Trigonal Gd2Ti6Fe8Ge3 from first principles

The starting structure is that of Dy2Fe14Al3 (R-3m), with Dy replaced by Gd, the Fe on one of its sites replaced by Ti, and Al replaced by Ge.

Method
VASP relaxed the atoms and the lattice in PBE+U, with PBE PAW potentials (Ti_pv, Fe_pv, Ge_d, Gd), a 520 eV cutoff, Gaussian smearing of 0.1 eV, U = 6 eV on Gd f and 4×4×4 k-points along the computed cell's own vectors. The spins are collinear and spin–orbit coupling is left out, so no moment has an orbital part. An atom's moment is the part within a sphere round it, so the atoms' moments needn't add up to the cell's. In a test, such moments on V to Ni lay typically 0.2 to 0.4 μB from measured ordered moments. In a test, a search of spin orders like the one below ended with antiparallel spins for three in four known antiferromagnets, and with parallel ones for seven in eight ferromagnets.

Computing times, on virtual CPUs of a shared Intel Xeon server
Method | k-points | Work | Runs | Total CPU time
PBE+U (VASP) | 4×4×4 | 1 cell of 19 atoms, relaxed | 6 | 17 h
A total includes any relaxation, mostly from another method's geometry, and further runs for band edges, spin states, other properties or references, whose cells and meshes can differ.

The PBE+U formation energy is against the pure elements, each relaxed by the same method, and has no fitted corrections. In a test on known compounds, such values lay typically 0.05 eV per atom from measured enthalpies, and over 0.18 in one case of ten. It doesn't show whether the crystal is stable against other compounds.

Structure
The crystal is trigonal (R-3m). Its 19-atom cell in extended XYZ format, in Å:
19
Lattice="4.6004 2.656 3.9522 -4.6004 2.656 3.9522 0 -5.3121 3.9522" pbc="T T T"
Ti 0 -2.764 6.28
Ti -2.394 1.382 6.28
Ti 2.394 1.382 6.28
Ti 0 2.764 5.576
Ti 2.394 -1.382 5.576
Ti -2.394 -1.382 5.576
Fe -2.132 2.656 3.952
Fe 3.366 0.518 3.952
Fe -1.234 -3.174 3.952
Fe 1.234 -3.174 3.952
Fe -3.366 0.518 3.952
Fe 2.132 2.656 3.952
Fe 0 0 10.706
Fe 0 0 1.151
Ge 0 -2.656 1.976
Ge -2.3 1.328 1.976
Ge 2.3 1.328 1.976
Gd 0 0 7.714
Gd 0 0 4.143

Spin moments in μB, in the same order of atoms:
PBE+U: 0.54 0.54 0.54 0.54 0.54 0.54 −0.93 −0.93 −0.93 −0.93 −0.93 −0.93 −1.90 −1.90 0.03 0.03 0.03 7.01 7.01

Results
Net spin moment of the 19-atom cell: PBE+U gives 9.90 μB
Formation energy: PBE+U gives −0.178 eV/atom
Volume: PBE+U gives 15.25 Å³ per atom

In PBE+U the state given has antiparallel spins that don't cancel, and no gap or one of under 0.1 eV. Its spins started with sizes of 3 μB on Fe and 7 μB on Gd. The crystal was first relaxed from a start with the spin of Gd opposed to those of the 3d metals, and two other patterns of signs were then tried at that geometry. The first state is the one given. The nearest other had antiparallel spins that don't cancel, with a net moment of 18.67 μB for this cell, and lay 14 meV per atom of Fe or Gd above it. An order that wasn't tried may lie lower. The relaxation kept the symmetry of the atoms and their starting spins. Any distortions of under 0.02 Å were then averaged out.